Relaxed structures: Ba2BiTaO6

In Ba2BiTaO6, one O atom in 18 (4-fold site) was replaced by H or P. All runs used one cell of 30 atoms, in which the atoms and the lattice relaxed.

Ba2BiTaO6 (C2/m), relaxed in B3LYP:
{"group": "C2/m", "cell": {"a": 10.548, "b": 6.103, "c": 6.15, "beta": 125.22}, "sites": [["Ba", "4i", 0.2487, 0, 0.7434], ["Bi", "2a", 0, 0, 0], ["O", "4i", 0.2282, 0.5, 0.7929], ["O", "8j", 0.0352, 0.2684, 0.308], ["Ta", "2d", 0, 0.5, 0.5]]}

H substituting for O (4-fold site) in Ba2BiTaO6 (C2/m), 1 in 18, spin-polarized, relaxed in HSE06:
30
Lattice="-3.5252 0.0519 5.0882 6.9522 0.1146 5.0974 -5.1833 8.9317 0.127" pbc="T T T"
O -0.649 1.752 1.41
Ba -3.455 6.02 1.354
O -0.87 4.569 1.672
Ta 3.466 0.094 2.626
Ta -1.81 3.056 2.557
O -3.038 4.27 3.334
O -2.706 1.472 3.396
O -2.368 7.338 3.495
O 2.336 1.268 3.622
Ba -0.162 0.136 3.752
Ba -0.023 5.998 3.946
O -0.54 3.077 4.014
O -5.55 5.91 4.008
O 4.92 0.149 4.17
Bi 6.852 0.165 5.099
Bi -3.504 6.079 5.139
Bi 1.764 3.1 5.226
O 3.757 3.012 6.07
O -1.423 6.125 6.338
O -6.332 8.841 6.307
Ba -1.833 3.2 6.45
O 1.05 4.791 6.546
Ba -1.712 9.038 6.57
O 1.039 1.509 6.805
O 0.906 7.626 6.858
H -3.885 7.833 7.143
Ta -0.038 6.101 7.748
O -0.92 4.517 8.595
O -1.096 7.317 8.848
Ba 1.665 3.184 8.925

H substituting for O (4-fold site) in Ba2BiTaO6 (C2/m), 1 in 18, spin-polarized, relaxed in PBEsol:
30
Lattice="-3.525 0.0264 5.0607 6.8839 0.124 5.0221 -5.1198 8.8635 0.1259" pbc="T T T"
Ba -3.438 5.922 1.348
O -0.587 1.767 1.461
O -0.845 4.594 1.747
Ta -1.775 3.04 2.538
Ta 3.423 0.079 2.552
O -2.661 1.446 3.415
O -3.012 4.231 3.422
O -2.394 7.275 3.42
O 2.307 1.321 3.502
Ba -0.136 0.14 3.724
Ba -0.015 5.991 3.917
O -0.468 3.041 4.044
O 4.828 0.13 4.061
O -5.578 5.755 4.066
Bi 6.858 0.154 5.021
Bi 1.695 3.059 5.091
Bi -3.498 6.041 5.113
O 3.795 3.027 6.022
O -1.411 6.187 6.234
O -6.363 8.722 6.195
Ba -1.852 3.178 6.348
O 0.974 4.715 6.513
Ba -1.686 8.967 6.491
O 1.01 1.41 6.638
O 0.978 7.531 6.825
H -3.885 7.69 7.012
Ta -0.05 6.046 7.671
O -1.059 4.506 8.486
Ba 1.625 3.11 8.806
O -1.108 7.304 8.772

H substituting for O (4-fold site) in Ba2BiTaO6 (C2/m), 1 in 18, spin-polarized, relaxed in r2SCAN:
30
Lattice="-3.5348 0.0403 5.0912 6.9451 0.1216 5.082 -5.1689 8.9368 0.1263" pbc="T T T"
Ba -3.462 5.999 1.348
O -0.649 1.76 1.424
O -0.867 4.589 1.7
Ta 3.463 0.09 2.603
Ta -1.798 3.06 2.558
O -2.701 1.473 3.422
O -3.022 4.27 3.384
O -2.393 7.356 3.485
O 2.355 1.304 3.599
Ba -0.138 0.127 3.749
Ba -0.011 6.015 3.949
O -0.502 3.063 4.021
O -5.561 5.863 4.024
O 4.913 0.136 4.124
Bi 6.882 0.162 5.071
Bi -3.508 6.083 5.146
Bi 1.747 3.095 5.185
O 3.769 3.039 6.08
O -1.434 6.185 6.335
O -6.366 8.841 6.29
Ba -1.837 3.183 6.423
O 1.001 4.778 6.544
Ba -1.697 9.045 6.547
O 1.024 1.478 6.752
O 0.936 7.608 6.853
H -3.91 7.813 7.106
Ta -0.038 6.102 7.737
O -0.975 4.539 8.589
Ba 1.659 3.161 8.907
O -1.08 7.346 8.857

P substituting for O (4-fold site) in Ba2BiTaO6 (C2/m), 1 in 18, spin-polarized, relaxed in HSE06:
30
Lattice="-3.5461 0.1545 5.0133 7.2269 -0.0536 5.1908 -5.5686 9.3823 0.0619" pbc="T T T"
Bi 0.023 0.136 0.197
Ba -3.733 6.46 1.216
O -0.805 1.505 1.624
Ta -1.832 3.247 2.49
Ta 3.315 0.276 2.851
O -2.988 4.637 2.992
O 2.06 1.525 3.549
O -3.266 8.08 3.467
O -2.777 1.87 3.573
O -0.514 3.55 3.809
Ba -5.669 9.386 3.922
O -5.586 6.228 3.965
O 4.539 0.356 4.235
Ba 0.323 6.047 4.189
Bi -3.653 6.244 4.864
Bi 1.933 3.092 5.317
O -1.636 0.353 6.072
O -4.395 4.36 6.073
O 3.838 2.707 6.167
Ba -1.819 3.301 6.411
O -1.214 6.083 6.359
Ba 3.977 0.055 6.741
O 0.728 1.698 6.737
O 1.285 4.917 6.658
O 1.048 7.728 6.784
P -4.371 7.918 6.758
Ta 0.093 6.214 7.73
O -0.744 4.739 8.743
O -0.825 7.553 8.83
Ba 1.872 3.244 8.95

P substituting for O (4-fold site) in Ba2BiTaO6 (C2/m), 1 in 18, spin-polarized, relaxed in PBEsol:
30
Lattice="-3.5675 0.1235 4.9674 7.0314 -0.1096 4.9758 -5.5006 9.4323 0.0738" pbc="T T T"
Bi -0.04 0.091 0.11
Ba -3.723 6.494 1.232
O -0.807 1.484 1.619
Ta -1.809 3.198 2.451
Ta 3.245 0.274 2.701
O -2.834 4.684 3.06
O 1.95 1.469 3.435
O -3.148 8.094 3.466
O -2.8 1.878 3.597
O -0.435 3.388 3.826
O -5.654 6.24 3.921
Ba -5.649 9.368 3.868
Ba 0.152 5.961 3.971
O 4.524 0.48 4.067
Bi -3.606 6.236 4.883
Bi 1.739 3.086 5.088
O -1.68 0.184 5.989
O 3.785 2.715 6.001
O -4.322 4.35 6.082
O -1.432 6.038 6.091
Ba -1.878 3.208 6.219
O 1.076 4.894 6.43
Ba 3.769 0.047 6.472
O 0.558 1.714 6.529
O 0.822 7.7 6.54
P -4.43 7.932 6.684
Ta -0.101 6.198 7.514
O -0.991 4.701 8.47
O -1.055 7.535 8.589
Ba 1.705 3.24 8.716

P substituting for O (4-fold site) in Ba2BiTaO6 (C2/m), 1 in 18, spin-polarized, relaxed in r2SCAN:
30
Lattice="-3.5697 0.1386 5.0102 7.1767 -0.0723 5.1187 -5.557 9.421 0.0653" pbc="T T T"
Bi -0.004 0.11 0.155
Ba -3.745 6.473 1.227
O -0.814 1.512 1.598
Ta -1.825 3.228 2.477
Ta 3.297 0.274 2.795
O -2.939 4.645 3.038
O 2.051 1.541 3.495
O -3.246 8.129 3.505
O -2.769 1.857 3.595
O -0.475 3.475 3.807
O -5.607 6.247 3.944
Ba -5.683 9.446 3.919
Ba 0.261 6.023 4.12
O 4.55 0.421 4.165
Bi -3.651 6.261 4.881
Bi 1.883 3.091 5.239
O -1.684 0.276 6.074
O 3.824 2.715 6.128
O -4.402 4.377 6.094
Ba -1.85 3.275 6.333
O -1.309 6.086 6.301
Ba 3.907 0.031 6.645
O 0.665 1.66 6.627
O 1.191 4.91 6.593
O 0.957 7.731 6.7
P -4.421 7.932 6.753
Ta 0.023 6.225 7.672
O -0.823 4.745 8.692
O -0.898 7.567 8.773
Ba 1.814 3.241 8.876

P substituting for O (4-fold site) in Ba2BiTaO6 (C2/m), 1 in 18, spin-polarized, relaxed in B3LYP:
30
Lattice="-3.5852 0.1787 5.0768 7.3687 -0.0556 5.3001 -5.6826 9.4954 0.0673" pbc="T T T"
Bi 0.05 0.159 0.229
Ba -3.811 6.55 1.249
O -0.808 1.506 1.674
Ta -1.869 3.312 2.543
Ta 3.374 0.288 2.923
O -3.036 4.705 3.008
O -3.334 8.183 3.505
O 2.098 1.519 3.625
O -2.837 1.912 3.591
O -0.559 3.627 3.872
O -5.696 6.312 4.028
Ba -5.768 9.509 3.977
O 4.6 0.334 4.313
Ba 0.345 6.129 4.282
Bi -3.752 6.352 4.944
Bi 1.991 3.136 5.446
O -1.62 0.395 6.137
O -4.454 4.407 6.159
O 3.911 2.74 6.271
O -1.177 6.151 6.462
Ba -1.829 3.38 6.554
O 1.347 4.975 6.776
Ba 4.097 0.072 6.865
O 0.746 1.772 6.893
O 1.1 7.806 6.905
P -4.415 8.047 6.866
Ta 0.115 6.294 7.859
O -0.732 4.804 8.86
O -0.814 7.637 8.944
Ba 1.931 3.302 9.116
